Crystal record: Nb5Co11 (P4mm)

Nb5Co11 was derived from Ti5Co11 (P4mm; itself made from Ti5Al11 by substitution) by replacing Ti by Nb.

Method
The geometry is from PBEsol (VASP, 450 eV cutoff) under symmetry constraints. Values from the machine-learned potential MACE-MPA-0 follow a separate relaxation.

Computing times, on virtual CPUs of a shared server
Method | k-points | One run
PBEsol (VASP) | 9×9×2 | 4.1 min on 16 CPUs
MACE-MPA-0 | n/a | under 1 s on 1 CPU
One run is the wall time to compute the 16-atom cell from scratch, at fixed geometry with those k-points, plus any analysis of its bands, orbitals and charges, which differs between methods.

The density of states is a broadened average over interpolated bands, and can be 20% or more from the value at the Fermi level itself. The spins were started parallel, and another order may lie lower.

Structure
The crystal is tetragonal (P4mm). Its primitive cell in extended XYZ format, in Å:
16
Lattice="0 0 3.6804 -3.6804 0 0 0 -14.2771 0" pbc="T T T"
Nb -1.84 -5.425 1.84
Nb 0 -12.417 0
Nb 0 -1.72 0
Nb -1.84 -8.923 1.84
Nb -1.84 -1.854 1.84
Co 0 -14.139 1.84
Co -1.84 -7.177 0
Co 0 -7.177 1.84
Co -1.84 -14.139 0
Co -1.84 -3.709 0
Co 0 -10.663 1.84
Co 0 -3.709 1.84
Co -1.84 -10.663 0
Co 0 -8.922 0
Co 0 -5.421 0
Co -1.84 -12.436 1.84

Stability
At 0 K, MACE-MPA-0 finds no imaginary vibration in a supercell of 64 atoms.

Properties
Formation energy (eV/atom): PBEsol gives −0.121, MACE-MPA-0 gives −0.064
Spin moment per atom (μB): PBEsol gives 0.20
Volume per atom (Å³): PBEsol gives 12.09, MACE-MPA-0 gives 12.81
Bulk modulus (GPa): MACE-MPA-0 gives 209
Density of states within 0.4 eV of E_F (states/eV per atom): PBEsol gives 1.12

It has no band gap in PBEsol, and the states at the Fermi level are mainly Co d.